Relaxed structures: In4Ga3P7

In In4Ga3P7, one P atom in 21 (site 7 of 7) was replaced by Si, Ge or As. All runs used one cell of 42 atoms, in which the atoms and the lattice relaxed.

In4Ga3P7 (R3m), relaxed in r2SCAN+rVV10:
{"group": "R3m", "cell": {"a": 4.023, "c": 69.347}, "sites": [["Ga", "3a", 0, 0, 0.4301], ["Ga", "3a", 0, 0, 0.5689], ["Ga", "3a", 0, 0, 0.8578], ["In", "3a", 0, 0, 0.1439], ["In", "3a", 0, 0, 0.2827], ["In", "3a", 0, 0, 0.7161], ["In", "3a", 0, 0, 0.9994], ["P", "3a", 0, 0, 0.1071], ["P", "3a", 0, 0, 0.246], ["P", "3a", 0, 0, 0.3962], ["P", "3a", 0, 0, 0.5349], ["P", "3a", 0, 0, 0.6796], ["P", "3a", 0, 0, 0.824], ["P", "3a", 0, 0, 0.9629]]}

In4Ga3P7 (R3m), relaxed in HSE06:
{"group": "R3m", "cell": {"a": 4.04, "c": 69.549}, "sites": [["Ga", "3a", 0, 0, 0.43], ["Ga", "3a", 0, 0, 0.569], ["Ga", "3a", 0, 0, 0.8578], ["In", "3a", 0, 0, 0.1439], ["In", "3a", 0, 0, 0.2829], ["In", "3a", 0, 0, 0.7161], ["In", "3a", 0, 0, 0.9995], ["P", "3a", 0, 0, 0.1072], ["P", "3a", 0, 0, 0.2462], ["P", "3a", 0, 0, 0.3961], ["P", "3a", 0, 0, 0.5349], ["P", "3a", 0, 0, 0.6796], ["P", "3a", 0, 0, 0.8239], ["P", "3a", 0, 0, 0.963]]}

Si substituting for P (site 7 of 7) in In4Ga3P7 (R3m), 1 in 21, relaxed in r2SCAN:
42
Lattice="6.0488 -3.4923 0.0001 -0.0004 6.9837 0 -2.0162 1.1641 23.3003" pbc="T T T"
P 4.033 -2.328 0.91
P 2.016 1.163 0.91
Si 0 4.656 0.951
In 4.032 -2.328 3.474
In 2.016 1.164 3.474
In 0 4.656 3.489
P 2.02 -1.162 4.436
P 0 2.324 4.436
P 4.028 2.33 4.436
Ga 2.025 -1.159 6.787
Ga 0 2.318 6.787
Ga 4.024 2.333 6.787
P 4.037 0.003 7.515
P 2.011 3.495 7.515
P -0.001 6.978 7.515
In 4.034 0.001 10.069
In 2.014 3.493 10.068
In -0.001 6.982 10.068
P 4.033 -2.328 11.005
P 2.016 1.164 11.005
P 0 4.656 11.01
Ga 4.033 -2.328 13.358
Ga 2.016 1.163 13.358
Ga 0.001 4.655 13.362
P 2.017 -1.164 14.086
P 0 2.327 14.086
P 4.032 2.328 14.081
Ga 4.032 2.328 16.444
Ga 2.017 -1.164 16.452
Ga 0 2.327 16.452
P 4.033 0.003 17.177
P 2.019 3.49 17.177
P -0.003 6.982 17.177
In 4.033 0.014 19.734
In 2.028 3.485 19.733
In -0.012 6.977 19.734
P 4.033 -2.311 20.683
P 2.001 1.155 20.683
P 0.015 4.647 20.684
In 2.026 1.171 23.225
In 4.031 4.644 23.225
In -0.011 4.662 23.226

Si substituting for P (site 7 of 7) in In4Ga3P7 (R3m), 1 in 21, relaxed in PBEsol (doubtful: it relaxed to a cell whose proportions differ from the given one's by over 8%):
42
Lattice="6.0246 -3.4783 0 -0.0006 6.9555 0 -2.0082 1.1594 23.2031" pbc="T T T"
P 4.016 -2.318 0.904
P 2.007 1.159 0.904
Si -0.001 4.637 0.951
In 4.016 -2.318 3.453
In 2.007 1.159 3.453
In -0.001 4.637 3.478
P 2.013 -1.156 4.415
P 0 2.313 4.415
P 4.011 2.321 4.414
Ga 2.017 -1.154 6.761
Ga 0 2.308 6.761
Ga 4.006 2.324 6.761
P 4.022 0.003 7.482
P 2.002 3.481 7.482
P -0.001 6.949 7.482
In 4.018 0.001 10.023
In 2.006 3.479 10.023
In -0.001 6.953 10.023
P 4.016 -2.318 10.956
P 2.008 1.159 10.956
P 0 4.637 10.963
Ga 4.017 -2.318 13.305
Ga 2.008 1.158 13.305
Ga 0.001 4.636 13.31
P 2.009 -1.159 14.027
P 0 2.318 14.027
P 4.016 2.318 14.021
Ga 2.009 -1.159 16.389
Ga 0 2.318 16.389
Ga 4.016 2.318 16.38
P 4.017 0.003 17.107
P 2.011 3.476 17.106
P -0.003 6.953 17.107
In 4.016 0.015 19.651
In 2.021 3.47 19.651
In -0.013 6.948 19.651
P 4.017 -2.301 20.599
P 1.993 1.15 20.599
P 0.016 4.628 20.599
In 2.018 1.166 23.128
In -0.011 4.643 23.129
In 4.015 4.625 23.128

Si substituting for P (site 7 of 7) in In4Ga3P7 (R3m), 1 in 21, relaxed in HSE06:
42
Lattice="6.0509 -3.4935 0 -0.0001 6.9868 0 -2.0171 1.1646 23.313" pbc="T T T"
P 4.034 -2.329 0.91
P 2.017 1.164 0.91
Si 0 4.658 0.959
In 4.034 -2.329 3.478
In 2.017 1.164 3.478
In 0 4.658 3.501
P 2.022 -1.161 4.431
P 0 2.323 4.431
P 4.028 2.332 4.431
Ga 2.026 -1.159 6.791
Ga 0 2.319 6.791
Ga 4.025 2.334 6.791
P 4.039 0.003 7.522
P 2.012 3.496 7.522
P 0 6.981 7.522
In 4.036 0.001 10.073
In 2.015 3.494 10.073
In 0 6.985 10.073
P 4.034 -2.329 11.003
P 2.017 1.164 11.003
P 0 4.658 11.008
Ga 4.034 -2.328 13.364
Ga 2.016 1.164 13.364
Ga 0 4.658 13.367
P 2.017 -1.164 14.094
P 0 2.329 14.094
P 4.033 2.329 14.089
Ga 2.017 -1.164 16.465
Ga 0 2.329 16.465
Ga 4.033 2.329 16.458
P 4.034 0.003 17.195
P 2.02 3.492 17.195
P -0.003 6.985 17.195
In 4.034 0.013 19.748
In 2.028 3.487 19.748
In -0.011 6.98 19.748
P 4.034 -2.313 20.692
P 2.003 1.157 20.692
P 0.014 4.65 20.693
In 2.025 1.17 23.231
In 4.034 4.648 23.231
In -0.009 4.663 23.231

Ge substituting for P (site 7 of 7) in In4Ga3P7 (R3m), 1 in 21, relaxed in r2SCAN:
42
Lattice="6.0516 -3.4939 0 -0.0003 6.9872 0 -2.0174 1.1647 23.3249" pbc="T T T"
P 4.035 -2.329 0.913
P 2.017 1.164 0.913
Ge 0 4.658 0.966
In 4.034 -2.329 3.481
In 2.017 1.164 3.481
In 0 4.658 3.533
P 2.027 -1.159 4.449
P 0 2.317 4.449
P 4.024 2.335 4.449
Ga 2.029 -1.158 6.802
Ga 0 2.316 6.802
Ga 4.023 2.336 6.801
P 4.041 0.004 7.529
P 2.01 3.497 7.529
P 0 6.979 7.529
In 4.036 0.002 10.083
In 2.015 3.495 10.083
In -0.001 6.984 10.083
P 4.034 -2.329 11.017
P 2.017 1.164 11.017
P 0 4.658 11.024
Ga 4.035 -2.329 13.371
Ga 2.017 1.164 13.371
Ga 0.001 4.658 13.375
P 2.018 -1.164 14.099
P 0 2.328 14.099
P 4.034 2.329 14.093
Ga 2.018 -1.164 16.465
Ga 0 2.329 16.465
Ga 4.034 2.329 16.456
P 4.035 0.004 17.189
P 2.02 3.492 17.189
P -0.004 6.985 17.189
In 4.034 0.013 19.746
In 2.028 3.487 19.746
In -0.012 6.98 19.746
P 4.034 -2.312 20.694
P 2.002 1.156 20.694
P 0.015 4.649 20.695
In 4.034 -2.321 23.235
In 2.009 1.161 23.235
In 0.007 4.654 23.236

Ge substituting for P (site 7 of 7) in In4Ga3P7 (R3m), 1 in 21, relaxed in PBEsol (doubtful: it relaxed to a cell whose proportions differ from the given one's by over 8%):
42
Lattice="6.0275 -3.48 -0.0001 -0.0004 6.9593 0.0001 -2.0096 1.1602 23.2302" pbc="T T T"
P 4.018 -2.319 0.907
P 2.008 1.159 0.907
Ge 0 4.64 0.965
In 4.018 -2.32 3.46
In 2.009 1.16 3.46
In -0.001 4.64 3.524
P 2.021 -1.153 4.43
P 0 2.306 4.43
P 4.006 2.327 4.429
Ga 2.022 -1.153 6.777
Ga 0 2.305 6.777
Ga 4.005 2.327 6.776
P 4.026 0.005 7.497
P 2.001 3.484 7.497
P -0.001 6.95 7.497
In 4.021 0.002 10.038
In 2.006 3.481 10.038
In -0.001 6.956 10.039
P 4.018 -2.319 10.97
P 2.008 1.16 10.97
P 0 4.639 10.978
Ga 4.019 -2.319 13.319
Ga 2.008 1.159 13.319
Ga 0.001 4.639 13.325
P 2.01 -1.16 14.041
P 0 2.319 14.041
P 4.018 2.32 14.034
Ga 2.01 -1.16 16.403
Ga 0 2.319 16.403
Ga 4.018 2.32 16.393
P 4.019 0.004 17.12
P 2.012 3.478 17.12
P -0.004 6.957 17.12
In 4.018 0.014 19.665
In 2.021 3.473 19.665
In -0.013 6.952 19.666
P 4.018 -2.302 20.611
P 1.993 1.151 20.611
P 0.016 4.63 20.612
In 4.017 -2.31 23.14
In 2 1.156 23.14
In 0.007 4.635 23.141

Ge substituting for P (site 7 of 7) in In4Ga3P7 (R3m), 1 in 21, relaxed in HSE06:
42
Lattice="6.0545 -3.4956 -0.0001 -0.0001 6.991 0 -2.0184 1.1653 23.3387" pbc="T T T"
P 4.036 -2.33 0.912
P 2.018 1.165 0.912
Ge 0 4.661 0.974
In 4.036 -2.33 3.484
In 2.018 1.165 3.484
In 0 4.661 3.547
P 2.03 -1.158 4.445
P 0 2.316 4.445
P 4.024 2.337 4.445
Ga 2.03 -1.158 6.806
Ga 0 2.316 6.806
Ga 4.024 2.337 6.806
P 4.043 0.004 7.536
P 2.011 3.5 7.536
P 0 6.983 7.536
In 4.039 0.002 10.088
In 2.016 3.497 10.088
In 0 6.988 10.088
P 4.036 -2.33 11.016
P 2.018 1.165 11.016
P 0 4.66 11.023
Ga 4.036 -2.33 13.377
Ga 2.017 1.165 13.377
Ga 0 4.66 13.381
P 2.019 -1.165 14.107
P 0 2.33 14.107
P 4.036 2.331 14.101
Ga 2.018 -1.165 16.479
Ga 0 2.33 16.479
Ga 4.036 2.331 16.471
P 4.036 0.004 17.208
P 2.021 3.494 17.208
P -0.003 6.989 17.208
In 4.036 0.012 19.762
In 2.028 3.49 19.762
In -0.011 6.985 19.762
P 4.036 -2.314 20.703
P 2.004 1.157 20.703
P 0.014 4.653 20.704
In 4.036 -2.318 23.241
In 2.007 1.159 23.241
In 0.01 4.655 23.242

As substituting for P (site 7 of 7) in In4Ga3P7 (R3m), 1 in 21, relaxed in r2SCAN:
42
Lattice="6.0652 -3.5017 -0.0002 0 7.0035 0.0001 -2.0224 1.1676 23.2275" pbc="T T T"
P 4.044 -2.335 0.907
P 2.022 1.167 0.907
As 0 4.669 0.91
In 4.043 -2.334 3.453
In 2.022 1.167 3.454
In 0 4.669 3.517
P 2.032 -1.161 4.402
P 0 2.323 4.402
P 4.033 2.341 4.402
Ga 2.028 -1.164 6.757
Ga 0 2.328 6.757
Ga 4.037 2.338 6.757
P 4.047 0.002 7.48
P 2.018 3.504 7.48
P 0 7 7.48
In 4.044 0.001 10.036
In 2.02 3.503 10.036
In 0 7.002 10.036
P 4.043 -2.334 10.964
P 2.021 1.167 10.964
P 0 4.669 10.968
Ga 4.043 -2.334 13.319
Ga 2.021 1.167 13.319
Ga 0 4.669 13.321
P 2.022 -1.167 14.042
P 0 2.334 14.042
P 4.043 2.335 14.04
Ga 2.021 -1.167 16.408
Ga -0.001 2.335 16.408
Ga 4.043 2.335 16.404
P 4.043 0.002 17.131
P 2.023 3.501 17.131
P -0.002 7.003 17.131
In 4.043 0.003 19.688
In 2.023 3.501 19.688
In -0.002 7.003 19.688
P 4.043 -2.329 20.624
P 2.017 1.165 20.624
P 0.004 4.667 20.624
In 4.043 -2.284 23.164
In 1.978 1.143 23.164
In 0.043 4.644 23.164

As substituting for P (site 7 of 7) in In4Ga3P7 (R3m), 1 in 21, relaxed in PBEsol (doubtful: it relaxed to a cell whose proportions differ from the given one's by over 8%):
42
Lattice="6.042 -3.4884 -0.0003 0 6.9767 0.0002 -2.0149 1.1633 23.1324" pbc="T T T"
P 4.028 -2.326 0.903
P 2.014 1.163 0.903
As 0 4.651 0.905
In 4.028 -2.325 3.437
In 2.014 1.163 3.437
In 0 4.651 3.503
P 2.025 -1.156 4.383
P 0 2.313 4.383
P 4.017 2.332 4.383
Ga 2.02 -1.159 6.733
Ga 0 2.318 6.734
Ga 4.021 2.329 6.733
P 4.032 0.002 7.448
P 2.01 3.491 7.449
P 0 6.972 7.449
In 4.029 0.001 9.993
In 2.012 3.489 9.993
In -0.001 6.975 9.993
P 4.028 -2.325 10.917
P 2.013 1.163 10.917
P 0 4.651 10.921
Ga 4.028 -2.325 13.267
Ga 2.013 1.163 13.268
Ga 0 4.651 13.27
P 2.014 -1.162 13.984
P -0.001 2.326 13.984
P 4.027 2.326 13.981
Ga 2.013 -1.162 16.346
Ga -0.001 2.326 16.346
Ga 4.027 2.326 16.341
P 4.027 0.003 17.062
P 2.015 3.488 17.062
P -0.003 6.976 17.062
In 4.027 0.003 19.606
In 2.015 3.488 19.606
In -0.003 6.976 19.607
P 4.027 -2.32 20.538
P 2.009 1.161 20.538
P 0.004 4.649 20.539
In 4.027 -2.273 23.066
In 1.968 1.137 23.066
In 0.044 4.626 23.067

As substituting for P (site 7 of 7) in In4Ga3P7 (R3m), 1 in 21, relaxed in r2SCAN+rVV10:
42
Lattice="6.0436 -3.4893 -0.0002 0 6.9785 0.0001 -2.0151 1.1634 23.1577" pbc="T T T"
P 4.029 -2.326 0.906
P 2.015 1.163 0.906
As 0 4.652 0.908
In 4.029 -2.326 3.442
In 2.014 1.163 3.442
In 0 4.652 3.506
P 2.025 -1.157 4.391
P 0 2.314 4.391
P 4.018 2.332 4.391
Ga 2.021 -1.159 6.739
Ga 0 2.319 6.739
Ga 4.023 2.33 6.739
P 4.033 0.002 7.457
P 2.011 3.491 7.457
P 0 6.974 7.457
In 4.03 0.001 10.004
In 2.013 3.49 10.005
In 0 6.977 10.005
P 4.029 -2.326 10.933
P 2.014 1.163 10.933
P 0 4.652 10.936
Ga 4.029 -2.326 13.281
Ga 2.014 1.163 13.281
Ga 0 4.652 13.283
P 2.014 -1.163 14
P 0 2.326 14
P 4.028 2.326 13.997
Ga 2.014 -1.163 16.359
Ga -0.001 2.326 16.359
Ga 4.028 2.327 16.355
P 4.029 0.002 17.078
P 2.015 3.489 17.078
P -0.002 6.978 17.078
In 4.029 0.003 19.626
In 2.016 3.488 19.626
In -0.002 6.978 19.626
P 4.029 -2.321 20.562
P 2.01 1.161 20.562
P 0.004 4.65 20.562
In 4.029 -2.276 23.092
In 1.971 1.139 23.092
In 0.043 4.628 23.093

As substituting for P (site 7 of 7) in In4Ga3P7 (R3m), 1 in 21, relaxed in HSE06:
42
Lattice="6.0693 -3.5041 -0.0001 -0.0001 7.0081 0.0001 -2.0234 1.1682 23.2263" pbc="T T T"
P 4.046 -2.336 0.903
P 2.023 1.168 0.903
As 0 4.672 0.906
In 4.046 -2.336 3.45
In 2.023 1.168 3.45
In 0 4.672 3.514
P 2.033 -1.162 4.392
P 0 2.324 4.392
P 4.036 2.342 4.391
Ga 2.029 -1.164 6.754
Ga 0 2.329 6.754
Ga 4.04 2.34 6.754
P 4.05 0.002 7.48
P 2.02 3.506 7.48
P 0 7.004 7.48
In 4.047 0.001 10.034
In 2.022 3.505 10.034
In 0 7.007 10.034
P 4.046 -2.336 10.956
P 2.023 1.168 10.956
P 0 4.672 10.959
Ga 4.046 -2.336 13.318
Ga 2.023 1.168 13.318
Ga 0 4.672 13.32
P 2.023 -1.168 14.042
P 0 2.336 14.042
P 4.046 2.336 14.04
Ga 2.023 -1.168 16.414
Ga 0 2.336 16.415
Ga 4.046 2.336 16.411
P 4.046 0.002 17.141
P 2.024 3.503 17.141
P -0.002 7.007 17.141
In 4.046 0.002 19.696
In 2.025 3.503 19.696
In -0.002 7.007 19.696
P 4.046 -2.331 20.625
P 2.018 1.165 20.625
P 0.004 4.669 20.625
In 4.046 -2.285 23.165
In 1.979 1.143 23.165
In 0.044 4.647 23.165
